RbNaMgCdBi2 (Pmm2)

This crystal was derived from RbNaMg2Bi2 (P4mm) by replacing 50% of the Mg by Cd in an ordered pattern.

Method
We optimised the atoms and lattice with plane-wave HSE06 in our DFT code, keeping the symmetry. We then ran r2SCAN+SOC (our DFT code) and SCAN+rVV10 (VASP) on the result. For comparison we relaxed it with the machine-learned potential MACE-MPA-0.

Computing times, on virtual CPUs of a shared AMD EPYC server
Method | k-points | One run
HSE06 (our DFT code) | 8×8×4 | 86 s on 8 CPUs
HSE06 (VASP) | 3×3×2 | not given
r2SCAN (our DFT code) | 8×8×4 | 2.2 min on 1 CPU
SCAN+rVV10 (VASP) | 8×8×4 | not given
r2SCAN+SOC (our DFT code) | 8×8×4 | 2.7 min on 2 CPUs
HSEsol (our DFT code) | 4×4×2 | 1.9 min on 1 CPU
MACE-MPA-0 | n/a | under 1 s on 1 CPU
One run is the wall time to compute the 6-atom cell from scratch, at fixed geometry with those k-points, plus any analysis of its bands, orbitals and charges, which differs between methods. Semilocal runs correct the energies, forces and stresses of HSE06 (VASP) for a coarse k-mesh, and a single run's time leaves them out.

SCAN+rVV10 is the meta-GGA SCAN with nonlocal correlation for dispersion forces. SCAN+rVV10 typically makes a semiconductor's gap 0.8 eV too narrow.

Structure
Orthorhombic, Pmm2 (No. 25), with a = 4.786 Å, b = 4.802 Å, c = 8.967 Å
Na 1d (1/2, 1/2, 0.647)
Cd 1b (0, 1/2, 0.371)
Mg 1c (1/2, 0, 0.369)
Rb 1a (0, 0, 0.003)
Bi 1a (0, 0, 0.582), 1d (1/2, 1/2, 0.174)

Properties
Property | Method and value
Band gap (eV) | HSE06 gives 0.17, r2SCAN+SOC gives 0.00, SCAN+rVV10 gives 0.00
Formation energy (eV/atom) | HSE06 gives −0.440, MACE-MPA-0 gives −0.356
Volume per atom (Å³) | HSE06 gives 34.34, MACE-MPA-0 gives 34.80
Bulk modulus (GPa) | MACE-MPA-0 gives 17

The HSE06 gap is so narrow that the bands may be crossed or inverted. Local-orbital LDA in the program CP2K disagrees on the volume per atom, giving 31.40 Å³.

Stability
At 0 K, MACE-MPA-0 finds no imaginary vibration in a supercell of 24 atoms.